Crystal record: YBiSe (P4/nmm)

The starting structure is a calculated one from the Alexandria database (agm002315216).

We optimised the atoms and lattice with plane-wave r2SCAN in VASP, keeping the symmetry. For comparison we relaxed it with PBEsol (GPAW) and the machine-learned potential MACE-MPA-0.

Computing times, on virtual CPUs of a shared Intel Xeon server
Method | k-points | One run
r2SCAN (VASP) | 8×8×4 | not given
r2SCAN (GPAW) | 8×8×4 | 92 s on 8 CPUs
PBEsol (GPAW) | 8×8×4 | 96 s on 2 CPUs
TASK (VASP) | 8×8×4 | not given
HSE06 (VASP) | 8×8×4 | not given
MACE-MPA-0 | n/a | under 1 s on 1 CPU
One run is the wall time to compute the 6-atom cell from scratch, at fixed geometry with those k-points, plus any analysis of its bands, orbitals and charges, which differs between methods. HSE06 (VASP) takes its exact exchange from every second k-point along each axis.

The density of states is a broadened average over interpolated bands, and can be 20% or more from the value at the Fermi level itself.

Tetragonal, P4/nmm (No. 129, origin choice 1), with a = 4.264 Å, c = 8.936 Å
Se 2c (0, 1/2, 0.374)
Y 2c (1/2, 0, 0.304)
Bi 2a (0, 0, 0)

Formation energy (eV/atom): r2SCAN gives −1.399, PBEsol gives −1.252, MACE-MPA-0 gives −1.201
Volume per atom (Å³): r2SCAN gives 27.08, PBEsol gives 26.07, MACE-MPA-0 gives 27.48
Bulk modulus (GPa): PBEsol gives 69, MACE-MPA-0 gives 64
Density of states at E_F (states/eV per atom): r2SCAN gives 0.02, PBEsol gives 0.06
Shear modulus (GPa): PBEsol gives 37, MACE-MPA-0 gives 28
Debye temperature from elasticity (K): PBEsol gives 241, MACE-MPA-0 gives 212
Highest phonon at Γ (cm⁻¹): PBEsol gives 178, MACE-MPA-0 gives 164

It has no band gap in r2SCAN. With 11×11×5 k-points in place of 8×8×4, r2SCAN gives a density of states at E_F of 0.05 states/eV per atom.

At 0 K, PBEsol finds no imaginary vibration at the zone centre.